Trigonal Zr3Sn3N8 from first principles

Zr3Sn3N8 was built from Hf3Ge3N8 (R-3m; itself made from Ge3N4 by substitution) by replacing Ge by Sn, then replacing Hf by Zr.

VASP relaxed the cell in PBEsol, with PBE PAW potentials (N, Zr_sv, Sn_d), a 520 eV cutoff, Gaussian smearing of 0.02 eV. That geometry also served for the hybrid PBEsol0 (VASP). A copy was also relaxed with the machine-learned potential PET-OMat-S.

Computing times, on virtual CPUs of a shared server
Method | k-points | One run
PBEsol (VASP) | 5×5×5 | 3.2 min on 2 CPUs
SCAN (VASP) | 5×5×5 | 7.3 min on 2 CPUs
PBEsol0 (VASP) | 3×3×3 | 13 min on 8 CPUs
PET-OMat-S | n/a | under 1 s on 1 CPU
One run is the wall time to compute the 14-atom cell from scratch, at fixed geometry with those k-points, plus any analysis of its bands, orbitals and charges, which differs between methods.

The crystal is trigonal (R-3m). Its primitive cell in POSCAR format:
Zr3Sn3N8
1.0
-3.1713 -4.538 3.2215
-6.4053 0.009 0
-3.1713 -4.538 -3.2215
N Sn Zr
8 3 3
Direct
0.2436 0.7725 0.2436
0.7564 0.7564 0.2275
0.2275 0.7564 0.7564
0.7595 0.7595 0.7595
0.7725 0.2436 0.2436
0.2405 0.2405 0.2405
0.7564 0.2275 0.7564
0.2436 0.2436 0.7725
0 0 0
0.6264 0.6264 0.6264
0.3736 0.3736 0.3736
0.5 0 0
0 0 0.5
0 0.5 0

Zr has 6 N at 2.19 to 2.20 Å.

Property | Method and value
Band gap (eV) | PBEsol gives 0.00, PBEsol0 gives 1.78
Formation energy (eV/atom) | PBEsol gives −0.762, PET-OMat-S gives −0.676
Volume per atom (Å³) | PBEsol gives 13.39, PET-OMat-S gives 13.77
Bulk modulus (GPa) | PET-OMat-S gives 169

It has no band gap in PBEsol.

At 0 K, PET-OMat-S finds no imaginary vibration at the zone centre.